Relaxed structures: Ga6PAs2Sb3

One point defect at a time was put into Ga6PAs2Sb3: Sb-on-P antisite; O interstitial. The perfect cell has 48 atoms. Its lattice was held, and the atoms relaxed.

Ga6PAs2Sb3 (P3m1), relaxed in PBEsol (our DFT code):
{"group": "P3m1", "cell": {"a": 4.143, "c": 20.285}, "sites": [["As", "1c", "2/3", "1/3", 0.1201], ["As", "1c", "2/3", "1/3", 0.6349], ["Ga", "1a", 0, 0, 0.3365], ["Ga", "1a", 0, 0, 0.821], ["Ga", "1b", "1/3", "2/3", 0.157], ["Ga", "1b", "1/3", "2/3", 0.6722], ["Ga", "1c", "2/3", "1/3", 0.5148], ["Ga", "1c", "2/3", "1/3", 0.9994], ["P", "1b", "1/3", "2/3", 0.7888], ["Sb", "1a", 0, 0, 0.4658], ["Sb", "1a", 0, 0, 0.9516], ["Sb", "1b", "1/3", "2/3", 0.2878]]}

A neutral Sb-on-P antisite in Ga6PAs2Sb3 (P3m1), 48-atom cell, relaxed in PBEsol (our DFT code):
{"group": "P3m1", "cell": {"a": 8.286, "c": 20.285}, "sites": [["As", "1c", "2/3", "1/3", 0.3658], ["As", "1c", "2/3", "1/3", 0.8755], ["As", "3d", 0.1667, 0.3334, 0.8799], ["As", "3d", 0.1685, 0.3369, 0.3674], ["Ga", "1a", 0, 0, 0.3371], ["Ga", "1a", 0, 0, 0.843], ["Ga", "1b", "1/3", "2/3", 0.1782], ["Ga", "1b", "1/3", "2/3", 0.6651], ["Ga", "1c", "2/3", "1/3", 0.4859], ["Ga", "1c", "2/3", "1/3", 0.9944], ["Ga", "3d", 0.0017, 0.5008, 0.8423], ["Ga", "3d", 0.1664, 0.3329, 0.0007], ["Ga", "3d", 0.1682, 0.3365, 0.4871], ["Ga", "3d", 0.3331, 0.1666, 0.6637], ["Ga", "3d", 0.3553, 0.1777, 0.1759], ["Ga", "3d", 0.5007, 0.0014, 0.3283], ["P", "3d", 0.5006, 0.0012, 0.2113], ["Sb", "1a", 0, 0, 0.2096], ["Sb", "1a", 0, 0, 0.7123], ["Sb", "1b", "1/3", "2/3", 0.048], ["Sb", "1b", "1/3", "2/3", 0.5372], ["Sb", "3d", 0.3331, 0.1666, 0.5345], ["Sb", "3d", 0.3392, 0.1696, 0.046], ["Sb", "3d", 0.5001, 0.0003, 0.7121]]}

A neutral Sb-on-P antisite in Ga6PAs2Sb3 (P3m1), 48-atom cell, relaxed in r2SCAN (VASP):
{"group": "P3m1", "cell": {"a": 8.312, "c": 20.352}, "sites": [["As", "1c", "2/3", "1/3", 0.3664], ["As", "1c", "2/3", "1/3", 0.8757], ["As", "3d", 0.1666, 0.3332, 0.8797], ["As", "3d", 0.1684, 0.3368, 0.3683], ["Ga", "1a", 0, 0, 0.3374], ["Ga", "1a", 0, 0, 0.8424], ["Ga", "1b", "1/3", "2/3", 0.1765], ["Ga", "1b", "1/3", "2/3", 0.6652], ["Ga", "1c", "2/3", "1/3", 0.4866], ["Ga", "1c", "2/3", "1/3", 0.9944], ["Ga", "3d", 0.0015, 0.5008, 0.8419], ["Ga", "3d", 0.1662, 0.3324, 0.0002], ["Ga", "3d", 0.1681, 0.3361, 0.488], ["Ga", "3d", 0.3334, 0.1667, 0.664], ["Ga", "3d", 0.3546, 0.1773, 0.1754], ["Ga", "3d", 0.5005, 0.0011, 0.3285], ["P", "3d", 0.5006, 0.0013, 0.2118], ["Sb", "1a", 0, 0, 0.2104], ["Sb", "1a", 0, 0, 0.7118], ["Sb", "1b", "1/3", "2/3", 0.0467], ["Sb", "1b", "1/3", "2/3", 0.5371], ["Sb", "3d", 0.3335, 0.1667, 0.5347], ["Sb", "3d", 0.3389, 0.1695, 0.0456], ["Sb", "3d", 0.5, 0.0001, 0.7118]]}

A neutral O interstitial in Ga6PAs2Sb3 (P3m1), 48-atom cell, relaxed in PBEsol (our DFT code):
49
Lattice="8.2859 0 0 -4.1429 -7.1758 0 0 0 -20.2846" pbc="T T T"
As 4.128 -7.168 -18.091
As -2.032 -3.611 -17.91
As 2.115 -3.62 -17.89
As 4.192 -0.023 -17.892
Ga 2.046 -1.181 -17.385
Ga 0.03 -4.803 -17.155
Ga 4.196 -4.846 -17.2
Ga 6.293 -1.212 -17.201
O 1.48 -0.846 -15.694
Sb 4.232 -4.91 -14.533
Sb 0.06 -4.819 -14.481
Sb 6.367 -1.21 -14.533
Sb 2.12 -1.223 -13.889
Ga 4.345 -2.509 -13.577
Ga 2.129 -6.013 -13.494
Ga -1.987 -5.895 -13.308
Ga -0.031 -2.507 -13.311
Sb 2.083 -5.987 -10.876
Sb 4.133 -2.386 -10.921
Sb -2.073 -5.898 -10.72
Sb -0.071 -2.431 -10.722
Ga 2.08 -3.593 -9.882
Ga 4.151 -0.004 -9.882
Ga 4.14 -7.174 -9.849
Ga 6.119 -3.532 -9.723
As 4.137 -7.173 -7.415
As 2.08 -3.589 -7.448
As 4.148 -0.008 -7.448
As 6.183 -3.569 -7.33
Ga -0.001 -4.784 -6.717
Ga 2.073 -1.197 -6.691
Ga 4.122 -4.79 -6.645
Ga 6.209 -1.174 -6.643
P -0.009 -4.779 -4.365
P 4.13 -4.785 -4.295
P 2.072 -1.196 -4.33
P 6.209 -1.184 -4.294
Ga -2.064 -5.978 -3.687
Ga 2.043 -5.963 -3.705
Ga 0.002 -2.399 -3.686
Ga 4.136 -2.388 -3.661
Sb 1.997 -5.936 -1.096
Sb -2.064 -5.992 -1.049
Sb 0.013 -2.393 -1.049
Sb 4.158 -2.4 -1.015
Ga 4.073 -7.136 -0.214
Ga -2.045 -3.604 -0.071
Ga 2.081 -3.585 -0.046
Ga 4.146 -0.009 -0.048
